Relaxed structures: CaLaPdAu

In CaLaPdAu, every Au atom was replaced by Cu, Zn or Ag. Each began in the structure of CaLaPdAu, and the atoms and the lattice relaxed within its symmetry.

CaLaPdAu (F-43m), relaxed in LDA (Quantum ESPRESSO):
{"group": "F-43m", "cell": {"a": 7.117}, "sites": [["Au", "4d", 0.25, 0.25, 0.75], ["Ca", "4a", 0, 0, 0], ["La", "4b", 0, 0, 0.5], ["Pd", "4c", 0.25, 0.25, 0.25]]}

CaLaPdAu (F-43m), relaxed in r2SCAN-L (VASP):
{"group": "F-43m", "cell": {"a": 7.32}, "sites": [["Au", "4d", 0.25, 0.25, 0.75], ["Ca", "4a", 0, 0, 0], ["La", "4b", 0, 0, 0.5], ["Pd", "4c", 0.25, 0.25, 0.25]]}

CaLaPdAu (F-43m), relaxed in revTPSS (VASP):
{"group": "F-43m", "cell": {"a": 7.242}, "sites": [["Au", "4d", 0.25, 0.25, 0.75], ["Ca", "4a", 0, 0, 0], ["La", "4b", 0, 0, 0.5], ["Pd", "4c", 0.25, 0.25, 0.25]]}

CaLaPdAu (F-43m), relaxed in HSE06 (our DFT code):
{"group": "F-43m", "cell": {"a": 7.33}, "sites": [["Au", "4d", 0.25, 0.25, 0.75], ["Ca", "4a", 0, 0, 0], ["La", "4b", 0, 0, 0.5], ["Pd", "4c", 0.25, 0.25, 0.25]]}

CaLaPdCu (F-43m), relaxed in LDA (Quantum ESPRESSO):
{"group": "F-43m", "cell": {"a": 6.992}, "sites": [["Ca", "4a", 0, 0, 0], ["Cu", "4d", 0.25, 0.25, 0.75], ["La", "4b", 0, 0, 0.5], ["Pd", "4c", 0.25, 0.25, 0.25]]}

CaLaPdCu (F-43m), relaxed in r2SCAN-L (VASP):
{"group": "F-43m", "cell": {"a": 7.206}, "sites": [["Ca", "4a", 0, 0, 0], ["Cu", "4d", 0.25, 0.25, 0.75], ["La", "4b", 0, 0, 0.5], ["Pd", "4c", 0.25, 0.25, 0.25]]}

CaLaPdCu (F-43m), relaxed in revTPSS (VASP):
{"group": "F-43m", "cell": {"a": 7.119}, "sites": [["Ca", "4a", 0, 0, 0], ["Cu", "4d", 0.25, 0.25, 0.75], ["La", "4b", 0, 0, 0.5], ["Pd", "4c", 0.25, 0.25, 0.25]]}

CaLaPdZn (F-43m), relaxed in PBEsol (our DFT code):
{"group": "F-43m", "cell": {"a": 7.193}, "sites": [["Ca", "4a", 0, 0, 0], ["La", "4b", 0, 0, 0.5], ["Pd", "4c", 0.25, 0.25, 0.25], ["Zn", "4d", 0.25, 0.25, 0.75]]}

CaLaPdZn (F-43m), relaxed in LDA (Quantum ESPRESSO):
{"group": "F-43m", "cell": {"a": 7.091}, "sites": [["Ca", "4a", 0, 0, 0], ["La", "4b", 0, 0, 0.5], ["Pd", "4c", 0.25, 0.25, 0.25], ["Zn", "4d", 0.25, 0.25, 0.75]]}

CaLaPdZn (F-43m), relaxed in revTPSS (VASP):
{"group": "F-43m", "cell": {"a": 7.208}, "sites": [["Ca", "4a", 0, 0, 0], ["La", "4b", 0, 0, 0.5], ["Pd", "4c", 0.25, 0.25, 0.25], ["Zn", "4d", 0.25, 0.25, 0.75]]}

CaLaPdZn (F-43m), relaxed in HSE06 (our DFT code):
{"group": "F-43m", "cell": {"a": 7.347}, "sites": [["Ca", "4a", 0, 0, 0], ["La", "4b", 0, 0, 0.5], ["Pd", "4c", 0.25, 0.25, 0.25], ["Zn", "4d", 0.25, 0.25, 0.75]]}

CaLaPdAg (F-43m), relaxed in PBEsol (our DFT code):
{"group": "F-43m", "cell": {"a": 7.244}, "sites": [["Ag", "4d", 0.25, 0.25, 0.75], ["Ca", "4a", 0, 0, 0], ["La", "4b", 0, 0, 0.5], ["Pd", "4c", 0.25, 0.25, 0.25]]}

CaLaPdAg (F-43m), relaxed in LDA (Quantum ESPRESSO):
{"group": "F-43m", "cell": {"a": 7.147}, "sites": [["Ag", "4d", 0.25, 0.25, 0.75], ["Ca", "4a", 0, 0, 0], ["La", "4b", 0, 0, 0.5], ["Pd", "4c", 0.25, 0.25, 0.25]]}

CaLaPdAg (F-43m), relaxed in r2SCAN-L (VASP):
{"group": "F-43m", "cell": {"a": 7.364}, "sites": [["Ag", "4d", 0.25, 0.25, 0.75], ["Ca", "4a", 0, 0, 0], ["La", "4b", 0, 0, 0.5], ["Pd", "4c", 0.25, 0.25, 0.25]]}

CaLaPdAg (F-43m), relaxed in revTPSS (VASP):
{"group": "F-43m", "cell": {"a": 7.283}, "sites": [["Ag", "4d", 0.25, 0.25, 0.75], ["Ca", "4a", 0, 0, 0], ["La", "4b", 0, 0, 0.5], ["Pd", "4c", 0.25, 0.25, 0.25]]}

CaLaPdAg (F-43m), relaxed in HSE06 (our DFT code):
{"group": "F-43m", "cell": {"a": 7.391}, "sites": [["Ag", "4d", 0.25, 0.25, 0.75], ["Ca", "4a", 0, 0, 0], ["La", "4b", 0, 0, 0.5], ["Pd", "4c", 0.25, 0.25, 0.25]]}

CaLaPdZn (F-43m), held on the lattice of CaLaPdAu, relaxed in r2SCAN (our DFT code):
{"group": "F-43m", "cell": {"a": 7.292}, "sites": [["Ca", "4a", 0, 0, 0], ["La", "4b", 0, 0, 0.5], ["Pd", "4c", 0.25, 0.25, 0.25], ["Zn", "4d", 0.25, 0.25, 0.75]]}

CaLaPdZn (F-43m), held on the lattice of CaLaPdAu, relaxed in PBEsol (our DFT code):
{"group": "F-43m", "cell": {"a": 7.204}, "sites": [["Ca", "4a", 0, 0, 0], ["La", "4b", 0, 0, 0.5], ["Pd", "4c", 0.25, 0.25, 0.25], ["Zn", "4d", 0.25, 0.25, 0.75]]}

CaLaPdZn (F-43m), held on the lattice of CaLaPdAu, relaxed in LDA (Quantum ESPRESSO):
{"group": "F-43m", "cell": {"a": 7.116}, "sites": [["Ca", "4a", 0, 0, 0], ["La", "4b", 0, 0, 0.5], ["Pd", "4c", 0.25, 0.25, 0.25], ["Zn", "4d", 0.25, 0.25, 0.75]]}

CaLaPdZn (F-43m), held on the lattice of CaLaPdAu, relaxed in revTPSS (VASP):
{"group": "F-43m", "cell": {"a": 7.241}, "sites": [["Ca", "4a", 0, 0, 0], ["La", "4b", 0, 0, 0.5], ["Pd", "4c", 0.25, 0.25, 0.25], ["Zn", "4d", 0.25, 0.25, 0.75]]}

CaLaPdZn (F-43m), held on the lattice of CaLaPdAu, relaxed in HSE06 (our DFT code):
{"group": "F-43m", "cell": {"a": 7.33}, "sites": [["Ca", "4a", 0, 0, 0], ["La", "4b", 0, 0, 0.5], ["Pd", "4c", 0.25, 0.25, 0.25], ["Zn", "4d", 0.25, 0.25, 0.75]]}
